Crystal record: Mo2S3Te (Pmc21)

The starting structure is that of MoS2 (P6_3/mmc), with 1/4 of the S replaced by Te in one ordered arrangement.

The geometry is from r2SCAN+rVV10 (our DFT code, 500 eV cutoff) under symmetry constraints. Single-point runs followed with the hybrid HSE06 (our DFT code). Values from rVV10 (our DFT code) follow a separate relaxation.

Computing times, on virtual CPUs of a shared AMD EPYC server
Method | k-points | One run
r2SCAN+rVV10 (our DFT code) | 8×5×2 | 92 s on 1 CPU
r2SCAN+rVV10 (VASP) | 8×5×2 | not given
rVV10 (our DFT code) | 8×5×2 | 57 s on 1 CPU
GLLB-SC (GPAW) | 8×5×2 | not given
TASK (VASP) | 8×5×2 | not given
HSE06 (our DFT code) | 4×3×1 | 72 s on 1 CPU
sX-LDA (VASP) | 4×3×1 | not given
One run is the wall time to compute the 12-atom cell from scratch, at fixed geometry with those k-points, plus any analysis of its bands, orbitals and charges, which differs between methods.

Spin-orbit coupling is left out of the properties listed below, though the crystal holds Te. The formation energy's elemental references include the S8 molecule.

data_Mo2S3Te
_symmetry_space_group_name_H-M 'Pmc21'
_symmetry_Int_Tables_number 26
_cell_length_a 3.261
_cell_length_b 5.615
_cell_length_c 13.13
_cell_angle_alpha 90
_cell_angle_beta 90
_cell_angle_gamma 90
loop_
_atom_site_label
_atom_site_fract_x
_atom_site_fract_y
_atom_site_fract_z
S1 0.5 0.164 0.1267
S2 0 0.6637 0.1315
S3 0.5 0.1638 0.3611
Mo1 0 0.3243 0.2445
Mo2 0.5 0.1641 0.7446
Te1 0 0.6624 0.3916

Property | r2SCAN+rVV10 | HSE06 | rVV10
Band gap (eV) | 0.83 | 1.22 | 0.67
Formation energy (eV/atom) | −0.856 | n/a | −0.752
Volume per atom (Å³) | 20.04 | n/a | 20.63
Bulk modulus (GPa) | n/a | n/a | 50
Harmonic-mean hole mass (m_e) | 0.98 | n/a | 1.01
Shear modulus (GPa) | n/a | n/a | 32

In r2SCAN+rVV10 the gap is indirect; the valence edge is mainly Mo d and S p; the conduction edge is mainly Mo d.

At 0 K, rVV10 finds no imaginary vibration at the zone centre.